Relaxed structures: TaC

Films of TaC with (110) faces were cut to different thicknesses. Each has the bulk's composition, and bare surfaces. The in-plane lattice was held at the bulk's, and all atoms relaxed.

TaC (F-43m), relaxed in LDA (VASP):
{"group": "F-43m", "cell": {"a": 4.772}, "sites": [["C", "4a", 0, 0, 0], ["Ta", "4c", 0.25, 0.25, 0.25]]}

The (110) surface of TaC (F-43m), 5.0 Å film, relaxed in LDA (VASP):
6
Lattice="4.7719 0 0 0 3.3742 0 0 0 16.3607" pbc="T T F"
C 2.399 1.687 6.401
Ta 3.404 0 6.788
C 0.149 0 8.18
Ta 1.368 1.687 8.18
Ta 3.404 0 9.573
C 2.399 1.687 9.96

The (110) surface of TaC (F-43m), 6.7 Å film, relaxed in LDA (VASP):
8
Lattice="4.7719 0 0 0 3.3742 0 0 0 18.041" pbc="T T F"
C 2.365 1.687 6.454
Ta 3.402 0 6.706
C 0.086 0 8.098
Ta 1.304 1.687 8.204
Ta 3.69 0 9.837
C 2.472 1.687 9.944
Ta 1.016 1.687 11.335
C 4.751 0 11.587

The (110) surface of TaC (F-43m), 8.4 Å film, relaxed in LDA (VASP):
10
Lattice="4.7719 0 0 0 3.3742 0 0 0 19.7214" pbc="T T F"
C 2.367 1.687 6.431
Ta 3.4 0 6.708
C 0.053 0 8.148
Ta 1.28 1.687 8.159
Ta 3.626 0 9.861
C 2.454 1.687 9.861
C 0.053 0 11.574
Ta 1.28 1.687 11.562
Ta 3.4 0 13.013
C 2.367 1.687 13.29

The (110) surface of TaC (F-43m), 10.1 Å film, relaxed in LDA (VASP):
12
Lattice="4.7719 0 0 0 3.3742 0 0 0 21.4017" pbc="T T F"
C 2.367 1.687 6.434
Ta 3.401 0 6.702
C 0.057 0 8.14
Ta 1.285 1.687 8.165
Ta 3.591 0 9.819
C 2.423 1.687 9.911
C 0.037 0 11.491
Ta 1.205 1.687 11.583
Ta 3.671 0 13.237
C 2.442 1.687 13.262
Ta 1.015 1.687 14.699
C 4.752 0 14.968
